Sr2InSbO6 (P4/mmm)

Sr2InSbO6 was derived from Ba2InVO6 (P4/mmm; itself made from BaTiO3 by substitution) by replacing V by Sb, then replacing Ba by Sr.

How was it computed?
We optimised the atoms and lattice with plane-wave PBEsol in VASP, keeping the symmetry. For comparison we relaxed it with the machine-learned potential MACE-MPA-0+D3(BJ) and r2SCAN (VASP).

Computing times, on virtual CPUs of a shared server
Method | k-points | One run
PBEsol (VASP) | 6×6×3 | 1.8 min on 1 CPU
r2SCAN (VASP) | 6×6×3 | 3.9 min on 1 CPU
MACE-MPA-0+D3(BJ) | n/a | under 1 s on 1 CPU
One run is the wall time to compute the 10-atom cell from scratch, at fixed geometry with those k-points, plus any analysis of its bands, orbitals and charges, which differs between methods.

A machine-learned potential finds that this structure, once disturbed, distorts and gains at least 56 meV per atom.

Where are the atoms?
The crystal is tetragonal (P4/mmm). Its primitive cell in POSCAR format:
Sr2InSbO6
1.0
4.0774 0 0
0 4.0774 0
0 0 8.248
O Sb In Sr
6 1 1 2
Direct
0 0 0.2668
0.5 0 0
0 0.5 0
0 0 0.7332
0.5 0 0.5
0 0.5 0.5
0 0 0.5
0 0 0
0.5 0.5 0.2267
0.5 0.5 0.7733

What does the calculation predict?
Band gap (eV): PBEsol gives 0.00, r2SCAN gives 0.55
Formation energy (eV/atom): PBEsol gives −2.170, MACE-MPA-0+D3(BJ) gives −2.324
Volume per atom (Å³): PBEsol gives 13.71, MACE-MPA-0+D3(BJ) gives 13.93, r2SCAN gives 13.73
Bulk modulus (GPa): PBEsol gives 143, MACE-MPA-0+D3(BJ) gives 125, r2SCAN gives 148

It has no band gap in PBEsol.

What is known of its stability?
At 0 K, PBEsol finds no imaginary vibration at the zone centre, though local-orbital PBE+D3(BJ) in the program SIESTA finds it unstable, with imaginary vibration at the zone centre (down to 28i cm⁻¹).